Relaxed structures: Sc4AlN5

Biaxial strain was applied to Sc4AlN5 in the (010) plane. Positive strain is tensile. The atoms and the rest of the lattice relaxed, so that the only stress is the imposed one.

Sc4AlN5 (Immm), +0.8% biaxial strain in the (010) plane, relaxed in PBEsol (Quantum ESPRESSO):
{"group": "Immm", "cell": {"a": 3.124, "b": 4.412, "c": 15.602}, "sites": [["Al", "2a", 0, 0, 0], ["N", "2d", 0, 0.5, 0], ["N", "4j", 0, 0.5, 0.2003], ["N", "4j", 0, 0.5, 0.407], ["Sc", "4i", 0, 0, 0.1979], ["Sc", "4i", 0, 0, 0.4025]]}

Sc4AlN5 (Immm), +1.6% biaxial strain in the (010) plane, relaxed in PBEsol (Quantum ESPRESSO):
{"group": "Immm", "cell": {"a": 3.149, "b": 4.392, "c": 15.726}, "sites": [["Al", "2a", 0, 0, 0], ["N", "2d", 0, 0.5, 0], ["N", "4j", 0, 0.5, 0.2003], ["N", "4j", 0, 0.5, 0.4068], ["Sc", "4i", 0, 0, 0.1981], ["Sc", "4i", 0, 0, 0.4027]]}

Sc4AlN5 (Immm), +2.4% biaxial strain in the (010) plane, relaxed in PBEsol (Quantum ESPRESSO):
{"group": "Immm", "cell": {"a": 3.174, "b": 4.373, "c": 15.849}, "sites": [["Al", "2a", 0, 0, 0], ["N", "2d", 0, 0.5, 0], ["N", "4j", 0, 0.5, 0.2002], ["N", "4j", 0, 0.5, 0.4066], ["Sc", "4i", 0, 0, 0.1983], ["Sc", "4i", 0, 0, 0.4028]]}

Sc4AlN5 (Immm), +2.4% biaxial strain in the (010) plane, other dimensions held, relaxed in PBEsol (Quantum ESPRESSO):
{"group": "Immm", "cell": {"a": 3.174, "b": 4.432, "c": 15.849}, "sites": [["Al", "2a", 0, 0, 0], ["N", "2d", 0, 0.5, 0], ["N", "4j", 0, 0.5, 0.2003], ["N", "4j", 0, 0.5, 0.4067], ["Sc", "4i", 0, 0, 0.1982], ["Sc", "4i", 0, 0, 0.4028]]}
